Relaxed structures: Cd4ZnTe5

Films of Cd4ZnTe5 with (100) faces were cut to different thicknesses. Each has the bulk's composition, and bare surfaces. Indices refer to the conventional cell of the ordered crystal (I-4). On the cubic axes of the simpler crystal in which Zn and Cd aren't told apart, (100) is of the type {310}. The in-plane lattice was held at the bulk's, and all atoms relaxed.

The (100) surface of Cd4ZnTe5 (I-4), 5.1 Å film, relaxed in HSE06:
10
Lattice="6.4826 0 0 0 10.238 0 0 0 17.1259" pbc="T T F"
Te 0.5 9.019 6.488
Te 3.104 1.928 7.194
Cd 4.964 8.204 8.036
Cd 1.4 6.952 8.24
Zn 1.737 0 8.563
Te 5.879 5.119 8.563
Cd 1.4 3.286 8.886
Cd 4.964 2.034 9.09
Te 3.104 8.31 9.932
Te 0.5 1.219 10.638

The (100) surface of Cd4ZnTe5 (I-4), 5.1 Å film, relaxed in PBEsol:
10
Lattice="6.4069 0 0 0 10.1168 0 0 0 17.1259" pbc="T T F"
Te 0.507 8.887 6.524
Te 3.08 1.868 7.151
Cd 4.913 8.044 8.068
Cd 1.379 6.873 8.327
Zn 1.725 0 8.563
Te 5.746 5.058 8.563
Cd 1.379 3.243 8.798
Cd 4.913 2.073 9.058
Te 3.08 8.249 9.975
Te 0.507 1.229 10.602

The (100) surface of Cd4ZnTe5 (I-4), 5.1 Å film, relaxed in r2SCAN:
10
Lattice="6.472 0 0 0 10.2173 0 0 0 17.1259" pbc="T T F"
Te 0.496 9.012 6.495
Te 3.102 1.902 7.17
Cd 4.962 8.186 8.057
Cd 1.395 6.95 8.268
Zn 1.736 0 8.563
Te 5.859 5.109 8.563
Cd 1.395 3.267 8.858
Cd 4.962 2.031 9.069
Te 3.102 8.316 9.956
Te 0.496 1.206 10.631

The (100) surface of Cd4ZnTe5 (I-4), 10.1 Å film, relaxed in HSE06:
20
Lattice="6.4826 0 0 0 10.238 0 0 0 22.1842" pbc="T T F"
Te 0.21 9.527 6.278
Te 3.428 1.761 7.32
Cd 1.499 3.535 7.594
Cd 5.214 7.926 7.775
Zn 1.634 10.197 8.3
Te 6.185 5.228 8.592
Te 3.079 8.233 9.526
Cd 4.67 2.906 9.576
Te 0.09 0.987 10.447
Cd 1.542 6.053 10.645
Cd 4.783 9.304 11.539
Te 3.331 4.132 11.737
Cd 1.429 2.213 12.608
Te 6.32 7.124 12.658
Te 2.944 10.129 13.593
Zn 4.876 5.16 13.884
Cd 1.972 7.431 14.409
Cd 4.74 1.584 14.59
Te 0.187 3.358 14.865
Te 3.451 5.83 15.906

The (100) surface of Cd4ZnTe5 (I-4), 10.1 Å film, relaxed in PBEsol:
20
Lattice="6.4069 0 0 0 10.1168 0 0 0 22.1842" pbc="T T F"
Te 0.032 9.622 6.451
Te 3.464 1.64 7.316
Cd 1.494 3.367 7.714
Cd 5.203 7.783 7.889
Zn 1.639 10.096 8.38
Te 6.13 5.153 8.63
Cd 4.618 2.845 9.548
Te 3.004 8.108 9.541
Te 0.131 1.002 10.472
Cd 1.513 5.953 10.694
Cd 4.717 9.223 11.491
Te 3.335 4.056 11.713
Cd 1.414 2.213 12.637
Te 6.208 7.067 12.644
Te 2.927 10.022 13.554
Zn 4.842 5.079 13.804
Cd 2 7.392 14.296
Cd 4.698 1.691 14.471
Te 0.26 3.419 14.868
Te 3.235 5.553 15.734

The (100) surface of Cd4ZnTe5 (I-4), 10.1 Å film, relaxed in r2SCAN:
20
Lattice="6.472 0 0 0 10.2173 0 0 0 22.1842" pbc="T T F"
Te 0.213 9.533 6.294
Te 3.436 1.733 7.325
Cd 1.487 3.481 7.662
Cd 5.213 7.941 7.806
Zn 1.645 10.174 8.31
Te 6.166 5.224 8.584
Te 3.056 8.208 9.529
Cd 4.663 2.902 9.574
Te 0.104 0.986 10.438
Cd 1.523 6.022 10.654
Cd 4.759 9.304 11.53
Te 3.34 4.123 11.746
Cd 1.427 2.206 12.611
Te 6.292 7.118 12.655
Te 2.93 10.102 13.6
Zn 4.881 5.152 13.875
Cd 1.977 7.385 14.378
Cd 4.723 1.628 14.522
Te 0.2 3.376 14.859
Te 3.449 5.793 15.89

The (100) surface of Cd4ZnTe5 (I-4), 15.2 Å film, relaxed in HSE06:
30
Lattice="6.4826 0 0 0 10.238 0 0 0 27.2426" pbc="T T F"
Te 0.248 9.498 6.223
Te 3.453 1.779 7.308
Cd 1.534 3.563 7.594
Cd 5.217 7.943 7.734
Zn 1.638 10.215 8.255
Te 6.189 5.235 8.573
Te 3.092 8.258 9.492
Cd 4.737 2.885 9.567
Te 0.14 0.945 10.412
Cd 1.549 6.108 10.604
Cd 4.833 9.25 11.511
Te 3.264 4.119 11.665
Cd 1.554 2.048 12.598
Te 6.338 7.101 12.653
Te 3.227 0 13.621
Zn 4.821 5.119 13.621
Te 6.338 3.137 14.59
Cd 1.554 8.19 14.644
Te 3.264 6.119 15.578
Cd 4.833 0.988 15.731
Cd 1.549 4.13 16.638
Te 0.14 9.293 16.831
Cd 4.737 7.353 17.676
Te 3.092 1.98 17.751
Te 6.189 5.003 18.67
Zn 1.638 0.023 18.987
Cd 5.217 2.295 19.509
Cd 1.534 6.675 19.648
Te 3.453 8.459 19.935
Te 0.248 0.74 21.02

The (100) surface of Cd4ZnTe5 (I-4), 15.2 Å film, relaxed in PBEsol:
30
Lattice="6.4069 0 0 0 10.1168 0 0 0 27.2426" pbc="T T F"
Te 0.078 9.625 6.403
Te 3.495 1.698 7.363
Cd 1.521 3.42 7.746
Cd 5.205 7.837 7.865
Zn 1.646 0.022 8.353
Te 6.106 5.177 8.613
Te 3.021 8.158 9.53
Cd 4.688 2.848 9.618
Te 0.178 0.956 10.469
Cd 1.519 6.016 10.631
Cd 4.779 9.156 11.498
Te 3.231 4.068 11.694
Te 6.245 7.015 12.645
Cd 1.547 2.032 12.658
Te 3.219 0 13.621
Zn 4.765 5.058 13.621
Te 6.245 3.102 14.597
Cd 1.547 8.085 14.584
Te 3.231 6.049 15.549
Cd 4.779 0.961 15.744
Cd 1.519 4.101 16.612
Te 0.178 9.161 16.773
Cd 4.688 7.269 17.624
Te 3.021 1.958 17.713
Te 6.106 4.94 18.629
Zn 1.646 10.094 18.89
Cd 5.205 2.279 19.378
Cd 1.521 6.697 19.496
Te 3.495 8.418 19.88
Te 0.078 0.492 20.84

The (100) surface of Cd4ZnTe5 (I-4), 15.2 Å film, relaxed in r2SCAN:
30
Lattice="6.472 0 0 0 10.2173 0 0 0 27.2426" pbc="T T F"
Te 0.25 9.51 6.245
Te 3.464 1.754 7.322
Cd 1.524 3.511 7.67
Cd 5.219 7.957 7.767
Zn 1.65 10.196 8.269
Te 6.162 5.228 8.566
Te 3.07 8.235 9.497
Cd 4.733 2.875 9.581
Te 0.16 0.94 10.412
Cd 1.528 6.079 10.606
Cd 4.825 9.233 11.5
Te 3.261 4.111 11.676
Cd 1.551 2.044 12.613
Te 6.314 7.08 12.656
Te 3.232 0 13.621
Zn 4.807 5.109 13.621
Te 6.314 3.138 14.587
Cd 1.551 8.173 14.63
Te 3.261 6.106 15.567
Cd 4.825 0.984 15.743
Cd 1.528 4.138 16.637
Te 0.16 9.277 16.83
Te 3.07 1.982 17.746
Cd 4.733 7.342 17.662
Te 6.162 4.989 18.676
Zn 1.65 0.021 18.974
Cd 5.219 2.26 19.476
Cd 1.524 6.706 19.573
Te 3.464 8.463 19.92
Te 0.25 0.707 20.997

The (100) surface of Cd4ZnTe5 (I-4), 20.2 Å film, relaxed in HSE06:
40
Lattice="6.4826 0 0 0 10.238 0 0 0 32.3009" pbc="T T F"
Te 0.267 9.498 6.193
Te 3.459 1.787 7.272
Cd 1.543 3.573 7.562
Cd 5.224 7.961 7.707
Zn 1.649 10.222 8.228
Te 6.198 5.246 8.539
Cd 4.745 2.894 9.528
Te 3.107 8.271 9.473
Te 0.144 0.953 10.379
Cd 1.56 6.116 10.568
Cd 4.848 9.259 11.497
Te 3.27 4.121 11.625
Cd 1.554 2.054 12.566
Te 6.365 7.111 12.629
Te 3.224 0.007 13.599
Zn 4.83 5.132 13.572
Te 6.344 3.155 14.555
Cd 1.608 8.159 14.63
Te 3.305 6.082 15.554
Cd 4.825 1.037 15.693
Cd 1.584 4.082 16.608
Te 0.063 9.275 16.747
Te 3.103 1.964 17.746
Cd 4.849 7.198 17.671
Te 6.465 5.112 18.702
Zn 1.589 10.225 18.729
Cd 4.795 3.065 19.735
Te 3.124 8.246 19.672
Te 0.029 0.998 20.675
Cd 1.607 6.098 20.803
Cd 4.801 9.241 21.733
Te 3.385 4.166 21.922
Cd 1.504 2.225 22.773
Te 6.348 7.086 22.828
Te 2.956 10.111 23.761
Zn 4.891 5.135 24.073
Cd 1.982 7.396 24.593
Cd 4.784 1.546 24.739
Te 0.218 3.332 25.029
Te 3.509 5.859 26.108

The (100) surface of Cd4ZnTe5 (I-4), 20.2 Å film, relaxed in PBEsol:
40
Lattice="6.4069 0 0 0 10.1168 0 0 0 32.3009" pbc="T T F"
Te 0.092 9.648 6.4
Te 3.496 1.728 7.355
Cd 1.53 3.456 7.75
Cd 5.214 7.869 7.865
Zn 1.654 0.049 8.354
Te 6.117 5.211 8.625
Te 3.036 8.189 9.536
Cd 4.694 2.876 9.605
Te 0.177 0.981 10.464
Cd 1.532 6.051 10.64
Cd 4.792 9.177 11.514
Te 3.239 4.087 11.683
Cd 1.545 2.056 12.649
Te 6.278 7.053 12.669
Te 3.198 0.011 13.62
Zn 4.778 5.093 13.593
Te 6.255 3.142 14.586
Cd 1.594 8.069 14.646
Te 3.273 6.012 15.555
Cd 4.778 1.02 15.696
Cd 1.575 4.038 16.605
Te 0.07 9.164 16.746
Te 3.052 1.917 17.715
Cd 4.798 7.106 17.655
Te 6.401 5.047 18.681
Zn 1.574 10.082 18.708
Te 3.075 8.122 19.632
Cd 4.748 3.002 19.652
Te 0.036 0.971 20.618
Cd 1.588 5.998 20.787
Cd 4.735 9.125 21.661
Te 3.38 4.077 21.837
Cd 1.491 2.183 22.696
Te 6.239 6.986 22.764
Te 2.914 9.964 23.676
Zn 4.858 5.01 23.947
Cd 2.011 7.307 24.436
Cd 4.733 1.603 24.551
Te 0.293 3.33 24.946
Te 3.296 5.527 25.901

The (100) surface of Cd4ZnTe5 (I-4), 20.2 Å film, relaxed in r2SCAN:
40
Lattice="6.472 0 0 0 10.2173 0 0 0 32.3009" pbc="T T F"
Te 0.271 9.52 6.216
Te 3.469 1.775 7.288
Cd 1.533 3.535 7.64
Cd 5.226 7.988 7.742
Zn 1.662 10.215 8.243
Te 6.172 5.252 8.537
Cd 4.742 2.897 9.544
Te 3.086 8.259 9.48
Te 0.162 0.957 10.38
Cd 1.541 6.098 10.574
Cd 4.841 9.25 11.492
Te 3.267 4.121 11.64
Cd 1.551 2.055 12.581
Te 6.344 7.099 12.638
Te 3.222 0.008 13.603
Zn 4.819 5.129 13.573
Te 6.319 3.159 14.553
Cd 1.607 8.139 14.632
Te 3.307 6.065 15.55
Cd 4.816 1.037 15.7
Cd 1.58 4.072 16.6
Te 0.071 9.261 16.751
Te 3.083 1.949 17.748
Cd 4.843 7.187 17.669
Te 6.458 5.101 18.698
Zn 1.583 10.197 18.728
Cd 4.787 3.054 19.72
Te 3.108 8.227 19.663
Te 0.031 0.988 20.66
Cd 1.605 6.076 20.809
Cd 4.777 9.228 21.727
Te 3.398 4.151 21.921
Cd 1.506 2.212 22.757
Te 6.322 7.067 22.821
Te 2.936 10.074 23.764
Zn 4.898 5.111 24.058
Cd 1.99 7.338 24.559
Cd 4.769 1.574 24.661
Te 0.233 3.333 25.012
Te 3.507 5.806 26.085
